Monoclinic CdZnCl4 from first principles

The starting structure is that of CdCl2 (R-3m), with 1/2 of the Cd replaced by Zn in one ordered arrangement.

How was it computed?
The geometry is from PBE+D3(BJ) (GPAW, 550 eV cutoff) under symmetry constraints. Single-point runs followed with the hybrid HSE06@PBE (GPAW). Values from the machine-learned potential MACE-MPA-0+D3(BJ) follow a separate relaxation.

Computing times, on virtual CPUs of a shared server
Method | k-points | One run
PBE+D3(BJ) (GPAW) | 6×6×6 | 5.3 min on 8 CPUs
HSE06@PBE (GPAW) | 4×4×4 | 24 min on 8 CPUs
MACE-MPA-0+D3(BJ) | n/a | under 1 s on 1 CPU
One run is the wall time to compute the 12-atom cell from scratch, at fixed geometry with those k-points, plus any analysis of its bands, orbitals and charges, which differs between methods.

Where are the atoms?
The crystal is monoclinic (C2/m). Its primitive cell in POSCAR format:
CdZnCl4
1.0
0 -3.6917 0
-7.8913 1.8458 -0.0009
-0.708 1.8458 -9.5225
Cl Zn Cd
8 2 2
Direct
0.3114 0.1881 0.4347
0.1892 0.3244 0.054
0.8108 0.6756 0.946
0.6886 0.8119 0.5653
0.0763 0.4465 0.706
0.9237 0.5535 0.294
0.5464 0.9156 0.1772
0.4536 0.0844 0.8228
0.6313 0.3838 0.8788
0.3687 0.6162 0.1212
0.1192 0.8663 0.3721
0.8808 0.1337 0.6279

What is known of its stability?
At 0 K, MACE-MPA-0+D3(BJ) finds no imaginary vibration in a supercell of 24 atoms.

What does the calculation predict?
Property | Method and value
Band gap (eV) | PBE+D3(BJ) gives 3.71, HSE06@PBE gives 5.04
Formation energy (eV/atom) | PBE+D3(BJ) gives −1.197, MACE-MPA-0+D3(BJ) gives −1.276
Volume per atom (Å³) | PBE+D3(BJ) gives 23.12, MACE-MPA-0+D3(BJ) gives 23.13
Bulk modulus (GPa) | MACE-MPA-0+D3(BJ) gives 22

In PBE+D3(BJ) the gap is indirect; the valence edge is mainly Cl p.